Relaxed structures: SbSI

In SbSI, a fraction x of the S atoms was replaced by Se. Every composition used one cell of 12 atoms with 4 of these sites, and the atoms and the lattice relaxed.

SbSI (P21/m), unstable to distortion according to a learned potential, relaxed in PBEsol (VASP):
{"group": "P2_1/m", "cell": {"a": 9.4, "b": 4.045, "c": 10.158, "beta": 90.46}, "sites": [["I", "2e", 0.058, 0.75, 0.3312], ["I", "2e", 0.4405, 0.75, 0.83], ["S", "2e", 0.1548, 0.25, 0.0227], ["S", "2e", 0.3456, 0.25, 0.5201], ["Sb", "2e", 0.081, 0.75, 0.8629], ["Sb", "2e", 0.419, 0.75, 0.3614]]}

Sb4SeS3I4 (Pm), relaxed in PBEsol (VASP):
{"group": "Pm", "cell": {"a": 9.426, "b": 4.06, "c": 10.185, "beta": 90.81}, "sites": [["I", "1a", 0.5597, 0, 0.1752], ["I", "1a", 0.9473, 0, 0.662], ["I", "1b", 0.0645, 0.5, 0.3291], ["I", "1b", 0.4385, 0.5, 0.8302], ["S", "1a", 0.1509, 0, 0.0197], ["S", "1a", 0.3495, 0, 0.5236], ["S", "1b", 0.6566, 0.5, 0.4857], ["Sb", "1a", 0.5842, 0, 0.6426], ["Sb", "1a", 0.9186, 0, 0.1382], ["Sb", "1b", 0.0809, 0.5, 0.8589], ["Sb", "1b", 0.4214, 0.5, 0.366], ["Se", "1b", 0.8279, 0.5, 0.9688]]}

Sb4Se3SI4 (Pm), unstable to distortion according to a learned potential, relaxed in PBEsol (VASP):
{"group": "Pm", "cell": {"a": 9.454, "b": 4.091, "c": 10.255, "beta": 90.33}, "sites": [["I", "1a", 0.0612, 0, 0.6648], ["I", "1a", 0.4365, 0, 0.1751], ["I", "1b", 0.5522, 0.5, 0.8334], ["I", "1b", 0.9403, 0.5, 0.3293], ["S", "1b", 0.3498, 0.5, 0.4813], ["Sb", "1a", 0.0811, 0, 0.1393], ["Sb", "1a", 0.4168, 0, 0.6395], ["Sb", "1b", 0.583, 0.5, 0.3635], ["Sb", "1b", 0.914, 0.5, 0.8524], ["Se", "1a", 0.6705, 0, 0.5303], ["Se", "1a", 0.8306, 0, 0.0202], ["Se", "1b", 0.1639, 0.5, 0.9708]]}

SbSeI (Pnma), relaxed in PBEsol (VASP):
{"group": "Pnma", "cell": {"a": 10.289, "b": 4.107, "c": 9.464}, "sites": [["I", "4c", 0.169, 0.25, 0.5586], ["Sb", "4c", 0.1416, 0.25, 0.9154], ["Se", "4c", 0.0261, 0.25, 0.1664]]}
